Relaxed structures: Ga7AsSb6

In Ga7AsSb6, every As atom was replaced by N or P. Each began in the structure of Ga7AsSb6, and the atoms and the lattice relaxed within its symmetry.

Ga7NSb6 (R3m), unstable to distortion according to a learned potential, relaxed in PBE:
{"group": "R3m", "cell": {"a": 4.273, "c": 73.007}, "sites": [["Ga", "3a", 0, 0, 0.1476], ["Ga", "3a", 0, 0, 0.2812], ["Ga", "3a", 0, 0, 0.4309], ["Ga", "3a", 0, 0, 0.5644], ["Ga", "3a", 0, 0, 0.7143], ["Ga", "3a", 0, 0, 0.8653], ["Ga", "3a", 0, 0, 0.9978], ["N", "3a", 0, 0, 0.8917], ["Sb", "3a", 0, 0, 0.0346], ["Sb", "3a", 0, 0, 0.1839], ["Sb", "3a", 0, 0, 0.3181], ["Sb", "3a", 0, 0, 0.4675], ["Sb", "3a", 0, 0, 0.6017], ["Sb", "3a", 0, 0, 0.751]]}

Ga7PSb6 (R3m), relaxed in PBE:
{"group": "R3m", "cell": {"a": 4.329, "c": 74.149}, "sites": [["Ga", "3a", 0, 0, 0.1451], ["Ga", "3a", 0, 0, 0.2836], ["Ga", "3a", 0, 0, 0.4297], ["Ga", "3a", 0, 0, 0.5682], ["Ga", "3a", 0, 0, 0.7143], ["Ga", "3a", 0, 0, 0.8604], ["Ga", "3a", 0, 0, 0.9989], ["P", "3a", 0, 0, 0.8926], ["Sb", "3a", 0, 0, 0.0352], ["Sb", "3a", 0, 0, 0.1812], ["Sb", "3a", 0, 0, 0.3198], ["Sb", "3a", 0, 0, 0.4659], ["Sb", "3a", 0, 0, 0.6046], ["Sb", "3a", 0, 0, 0.7505]]}
